Relaxed structures: Rb2MgClBr3

In Rb2MgClBr3, a fraction x of the Cl atoms was replaced by I. Every composition used one cell of 14 atoms with 2 of these sites, and the atoms and the lattice relaxed.

Rb2MgClBr3 (Immm), relaxed in PBEsol (VASP):
{"group": "Immm", "cell": {"a": 4.981, "b": 5.273, "c": 16.914}, "sites": [["Br", "2d", 0, 0.5, 0], ["Br", "4i", 0, 0, 0.1576], ["Cl", "2b", 0, 0.5, 0.5], ["Mg", "2a", 0, 0, 0], ["Rb", "4i", 0, 0, 0.359]]}

Rb2MgClBr3 (Immm), relaxed in r2SCAN (VASP):
{"group": "Immm", "cell": {"a": 5.004, "b": 5.303, "c": 17.111}, "sites": [["Br", "2d", 0, 0.5, 0], ["Br", "4i", 0, 0, 0.1572], ["Cl", "2b", 0, 0.5, 0.5], ["Mg", "2a", 0, 0, 0], ["Rb", "4i", 0, 0, 0.3585]]}

Rb4Mg2IClBr6 (C2/m), relaxed in PBEsol (VASP):
{"group": "C2/m", "cell": {"a": 7.575, "b": 16.732, "c": 7.571, "beta": 90.44}, "sites": [["Br", "2a", 0, 0, 0], ["Br", "2d", 0, 0.5, 0.5], ["Br", "8j", 0.2305, 0.1576, 0.2676], ["Cl", "2c", 0, 0, 0.5], ["I", "2b", 0, 0.5, 0], ["Mg", "4i", 0.2321, 0, 0.2674], ["Rb", "8j", 0.2382, 0.1408, 0.7377]]}

Rb4Mg2IClBr6 (C2/m), relaxed in r2SCAN (VASP):
{"group": "C2/m", "cell": {"a": 7.616, "b": 16.947, "c": 7.615, "beta": 90.45}, "sites": [["Br", "2a", 0, 0, 0], ["Br", "2d", 0, 0.5, 0.5], ["Br", "8j", 0.2312, 0.343, 0.7671], ["Cl", "2b", 0, 0.5, 0], ["I", "2c", 0, 0, 0.5], ["Mg", "4i", 0.2315, 0.5, 0.7679], ["Rb", "8j", 0.2402, 0.3585, 0.2393]]}

Rb2MgIBr3 (C2/m), relaxed in HSE06 (VASP):
{"group": "C2/m", "cell": {"a": 7.917, "b": 17.078, "c": 5.402, "beta": 133.01}, "sites": [["Br", "2c", 0, 0, 0.5], ["Br", "4g", 0, 0.1553, 0], ["I", "2d", 0, 0.5, 0.5], ["Mg", "2a", 0, 0, 0], ["Rb", "4g", 0, 0.3553, 0]]}

Rb2MgIBr3 (started in C2/m), relaxed in PBEsol (VASP):
{"group": "Immm", "cell": {"a": 5.336, "b": 5.703, "c": 16.857}, "sites": [["Br", "2b", 0, 0.5, 0.5], ["Br", "4i", 0, 0, 0.1568], ["I", "2d", 0, 0.5, 0], ["Mg", "2a", 0, 0, 0], ["Rb", "4i", 0, 0, 0.3557]]}

Rb2MgIBr3 (started in C2/m), relaxed in r2SCAN (VASP):
{"group": "Immm", "cell": {"a": 5.36, "b": 5.749, "c": 17.089}, "sites": [["Br", "2b", 0, 0.5, 0.5], ["Br", "4i", 0, 0, 0.1562], ["I", "2d", 0, 0.5, 0], ["Mg", "2a", 0, 0, 0], ["Rb", "4i", 0, 0, 0.3549]]}
